Computed properties of ZrWC (Ima2)

ZrWC was modelled from ZrWSi (Ima2; itself made from Ta2Si by substitution) by replacing Si by C.

How was it computed?
We optimised the atoms and lattice with plane-wave PBEsol in Quantum ESPRESSO, keeping the symmetry. For comparison we relaxed it with the machine-learned potential PET-OMAD-S.

Computing times, on virtual CPUs of a shared server
Method | k-points | One run
PBEsol (Quantum ESPRESSO) | 9×9×9 | 2.2 min on 4 CPUs
MS2 (VASP) | 9×9×9 | not given
PET-OMAD-S | n/a | under 1 s on 1 CPU
One run is the wall time to compute the 6-atom cell from scratch, at fixed geometry with those k-points, plus any analysis of its bands, orbitals and charges, which differs between methods.

The density of states is a broadened average over interpolated bands, and can be 20% or more from the value at the Fermi level itself. The formation energy's elemental references include diamond-cubic C.

Where are the atoms?
The crystal is orthorhombic (Ima2). Its primitive cell in fractional coordinates:
a, b, c = 4.67, 4.67, 4.67 Å; α, β, γ = 113.26°, 107.38°, 107.84°
C 0.2462 0.7462 0.5
C 0.2462 0.2462 0
Zr 0.7511 0.8264 0.4247
Zr 0.4017 0.3264 0.5753
W 0.7491 0.1774 0.0717
W 0.1056 0.6774 0.9283

What is known of its stability?
At 0 K, PET-OMAD-S finds no imaginary vibration in a supercell of 48 atoms.

What does the calculation predict?
Property | Method and value
Formation energy (eV/atom) | PBEsol gives 0.020, PET-OMAD-S gives −0.005
Volume per atom (Å³) | PBEsol gives 13.02, PET-OMAD-S gives 13.05
Bulk modulus (GPa) | PET-OMAD-S gives 246
Density of states at E_F (states/eV per atom) | PBEsol gives 0.46

It has no band gap in PBEsol, and the states at the Fermi level are mainly W d and Zr d.